Relaxed structures: AgAlSe2

A uniaxial stress strained AgAlSe2 along [110]. Positive strain is tensile. The atoms and the rest of the lattice relaxed, so that the only stress is the imposed one.

AgAlSe2 (I-42d), -1.6% uniaxial strain along [110], relaxed in HSE06 (VASP):
{"group": "Fdd2", "cell": {"a": 8.354, "b": 8.492, "c": 11.096}, "sites": [["Ag", "8a", 0, 0, 0.2483], ["Al", "8a", 0, 0, 0.7499], ["Se", "16b", 0.0186, 0.2696, 0.1259]]}

AgAlSe2 (I-42d), -1.6% uniaxial strain along [110], relaxed in PBEsol (VASP):
{"group": "Fdd2", "cell": {"a": 8.222, "b": 8.356, "c": 11.164}, "sites": [["Ag", "8a", 0, 0, 0.2481], ["Al", "8a", 0, 0, 0.7499], ["Se", "16b", 0.0141, 0.2652, 0.126]]}

AgAlSe2 (I-42d), -1.6% uniaxial strain along [110], relaxed in r2SCAN (VASP):
{"group": "Fdd2", "cell": {"a": 8.345, "b": 8.482, "c": 11.058}, "sites": [["Ag", "8a", 0, 0, 0.248], ["Al", "8a", 0, 0, 0.7501], ["Se", "16b", 0.0179, 0.2691, 0.126]]}

AgAlSe2 (I-42d), -1.6% uniaxial strain along [110], relaxed in WC (GPAW):
{"group": "Fdd2", "cell": {"a": 8.233, "b": 8.366, "c": 11.155}, "sites": [["Ag", "8a", 0, 0, 0.2481], ["Al", "8a", 0, 0, 0.75], ["Se", "16b", 0.0143, 0.2654, 0.126]]}

AgAlSe2 (I-42d), -0.8% uniaxial strain along [110], relaxed in HSE06 (VASP):
{"group": "Fdd2", "cell": {"a": 8.422, "b": 8.491, "c": 11.035}, "sites": [["Ag", "8a", 0, 0, 0.2492], ["Al", "8a", 0, 0, 0.7499], ["Se", "16b", 0.019, 0.2695, 0.1255]]}

AgAlSe2 (I-42d), -0.8% uniaxial strain along [110], relaxed in PBEsol (VASP):
{"group": "Fdd2", "cell": {"a": 8.289, "b": 8.355, "c": 11.101}, "sites": [["Ag", "8a", 0, 0, 0.2492], ["Al", "8a", 0, 0, 0.7499], ["Se", "16b", 0.0146, 0.265, 0.1255]]}

AgAlSe2 (I-42d), -0.8% uniaxial strain along [110], relaxed in r2SCAN (VASP):
{"group": "Fdd2", "cell": {"a": 8.413, "b": 8.481, "c": 10.994}, "sites": [["Ag", "8a", 0, 0, 0.249], ["Al", "8a", 0, 0, 0.75], ["Se", "16b", 0.0184, 0.269, 0.1255]]}

AgAlSe2 (I-42d), -0.8% uniaxial strain along [110], relaxed in WC (GPAW):
{"group": "Fdd2", "cell": {"a": 8.3, "b": 8.364, "c": 11.091}, "sites": [["Ag", "8a", 0, 0, 0.2491], ["Al", "8a", 0, 0, 0.75], ["Se", "16b", 0.0147, 0.2652, 0.1255]]}

AgAlSe2 (I-42d), +0.8% uniaxial strain along [110], relaxed in HSE06 (VASP):
{"group": "Fdd2", "cell": {"a": 8.494, "b": 8.558, "c": 10.914}, "sites": [["Ag", "8a", 0, 0, 0.9993], ["Al", "8a", 0, 0, 0.4999], ["Se", "16b", 0.0194, 0.2698, 0.8754]]}

AgAlSe2 (I-42d), +0.8% uniaxial strain along [110], relaxed in PBEsol (VASP):
{"group": "Fdd2", "cell": {"a": 8.356, "b": 8.422, "c": 10.97}, "sites": [["Ag", "8a", 0, 0, 0.9993], ["Al", "8a", 0, 0, 0.4998], ["Se", "16b", 0.0148, 0.2652, 0.8755]]}

AgAlSe2 (I-42d), +0.8% uniaxial strain along [110], relaxed in r2SCAN (VASP):
{"group": "Fdd2", "cell": {"a": 8.482, "b": 8.549, "c": 10.863}, "sites": [["Ag", "8a", 0, 0, 0.9992], ["Al", "8a", 0, 0, 0.4999], ["Se", "16b", 0.0187, 0.2692, 0.8755]]}

AgAlSe2 (I-42d), +0.8% uniaxial strain along [110], relaxed in WC (GPAW):
{"group": "Fdd2", "cell": {"a": 8.364, "b": 8.434, "c": 10.958}, "sites": [["Ag", "8a", 0, 0, 0.9992], ["Al", "8a", 0, 0, 0.4999], ["Se", "16b", 0.0149, 0.2653, 0.8755]]}

AgAlSe2 (I-42d), +1.6% uniaxial strain along [110], relaxed in HSE06 (VASP):
{"group": "Fdd2", "cell": {"a": 8.495, "b": 8.626, "c": 10.85}, "sites": [["Ag", "8a", 0, 0, 0.9987], ["Al", "8a", 0, 0, 0.4997], ["Se", "16b", 0.0193, 0.2701, 0.8758]]}

AgAlSe2 (I-42d), +1.6% uniaxial strain along [110], relaxed in PBEsol (VASP):
{"group": "Fdd2", "cell": {"a": 8.357, "b": 8.489, "c": 10.901}, "sites": [["Ag", "8a", 0, 0, 0.9987], ["Al", "8a", 0, 0, 0.4995], ["Se", "16b", 0.0148, 0.2653, 0.8759]]}

AgAlSe2 (I-42d), +1.6% uniaxial strain along [110], relaxed in r2SCAN (VASP):
{"group": "Fdd2", "cell": {"a": 8.484, "b": 8.617, "c": 10.796}, "sites": [["Ag", "8a", 0, 0, 0.9984], ["Al", "8a", 0, 0, 0.4998], ["Se", "16b", 0.0186, 0.2695, 0.8759]]}

AgAlSe2 (I-42d), +1.6% uniaxial strain along [110], relaxed in WC (GPAW):
{"group": "Fdd2", "cell": {"a": 8.365, "b": 8.501, "c": 10.89}, "sites": [["Ag", "8a", 0, 0, 0.9985], ["Al", "8a", 0, 0, 0.4997], ["Se", "16b", 0.0149, 0.2656, 0.8759]]}

AgAlSe2 (I-42d), +1.6% uniaxial strain along [110], other dimensions held, relaxed in HSE06 (VASP):
{"group": "Fdd2", "cell": {"a": 8.49, "b": 8.626, "c": 10.972}, "sites": [["Ag", "8a", 0, 0, 0.9987], ["Al", "8a", 0, 0, 0.4997], ["Se", "16b", 0.0195, 0.2704, 0.8758]]}

AgAlSe2 (I-42d), +1.6% uniaxial strain along [110], other dimensions held, relaxed in PBEsol (VASP):
{"group": "Fdd2", "cell": {"a": 8.354, "b": 8.489, "c": 11.038}, "sites": [["Ag", "8a", 0, 0, 0.9986], ["Al", "8a", 0, 0, 0.4996], ["Se", "16b", 0.0149, 0.2656, 0.8759]]}

AgAlSe2 (I-42d), +1.6% uniaxial strain along [110], other dimensions held, relaxed in r2SCAN (VASP):
{"group": "Fdd2", "cell": {"a": 8.48, "b": 8.617, "c": 10.929}, "sites": [["Ag", "8a", 0, 0, 0.9986], ["Al", "8a", 0, 0, 0.4997], ["Se", "16b", 0.0188, 0.2697, 0.8759]]}

AgAlSe2 (I-42d), +1.6% uniaxial strain along [110], other dimensions held, relaxed in WC (GPAW):
{"group": "Fdd2", "cell": {"a": 8.367, "b": 8.501, "c": 11.023}, "sites": [["Ag", "8a", 0, 0, 0.9985], ["Al", "8a", 0, 0, 0.4998], ["Se", "16b", 0.015, 0.2658, 0.8759]]}
